Relaxed structures: GeSi3

The amount of P in GeSi3 was varied, by putting it in place of one Si atom (next to 1 Ge and 3 Si) in cells of 32, 16 and 8 atoms. In each cell the atoms and the lattice relaxed.

P substituting for Si (next to 1 Ge and 3 Si) in GeSi3 (Fmm2), 4.17% P, relaxed in PBE (GPAW):
32
Lattice="0 -9.5322 -0.0063 0 0.0064 9.6621 -7.7898 -4.7693 -4.8342" pbc="T T T"
Ge -5.834 -9.518 -3.106
Si -7.774 -9.558 -1.686
Si -3.876 -9.514 -1.695
Si -5.85 -4.762 -1.687
Si -5.831 -12.584 -0.041
Si -3.897 -11.228 -0.042
Si -7.785 -7.848 -0.019
Si -3.869 -7.801 -0.032
Si -5.838 -6.465 -0.023
P -1.947 -6.471 -0.022
Si -1.947 -3.021 -0.04
Ge -7.787 -9.574 1.737
Ge -3.88 -9.524 1.721
Ge -0.015 -9.524 1.721
Ge -5.85 -4.748 1.728
Ge -1.947 -4.714 1.733
Si -5.835 -9.525 3.141
Si -1.947 -9.548 3.147
Si -3.91 -4.789 3.148
Si -5.847 -11.228 4.805
Si -5.854 -7.814 4.793
Si -1.947 -7.828 4.791
Si -7.788 -6.459 4.792
Si -3.894 -6.497 4.801
Si -0.001 -6.497 4.801
Si -3.899 -3.078 4.816
Si -1.947 -1.732 4.809
Ge -1.947 -9.535 6.54
Ge -3.898 -4.805 6.572
Si -0.018 -9.508 7.967
Si -1.947 -4.76 8.001
Si -0.026 -7.794 9.63

P substituting for Si (next to 1 Ge and 3 Si) in GeSi3 (Fmm2), 8.33% P, relaxed in PBE (GPAW):
16
Lattice="-7.8171 0 0 -3.9085 -4.751 -4.8276 3.9085 -4.7351 4.8118" pbc="T T T"
Ge -7.822 -4.774 -3.091
Ge -3.904 -4.774 -3.091
Si -1.954 -4.755 -1.655
Si -5.863 -4.745 -1.701
Si -7.806 -7.785 -0.038
Si -3.92 -7.785 -0.038
P -1.954 -6.463 -0.024
Si -5.863 -6.435 -0.036
Si -5.863 -3.034 -0.045
Si -1.954 -3.017 -0.041
Si -7.809 -1.707 -0.034
Si -3.916 -1.707 -0.034
Ge -5.863 -4.73 1.716
Ge -1.954 -4.694 1.728
Si -3.921 -4.742 3.129
Si 0.012 -4.742 3.129

P substituting for Si (next to 1 Ge and 3 Si) in GeSi3 (Fmm2), 16.7% P, relaxed in PBE (GPAW):
8
Lattice="-1.8882 4.7495 -0.0039 1.9746 0.0298 4.8662 5.8032 4.804 0.0771" pbc="T T T"
Ge 1.989 4.774 1.763
Ge 5.85 4.818 1.813
Si 0.073 4.786 3.225
Si 3.9 4.777 3.205
Si 1.983 1.751 4.86
Si 3.913 3.112 4.868
Si 3.948 6.488 4.85
P 5.851 7.886 4.906
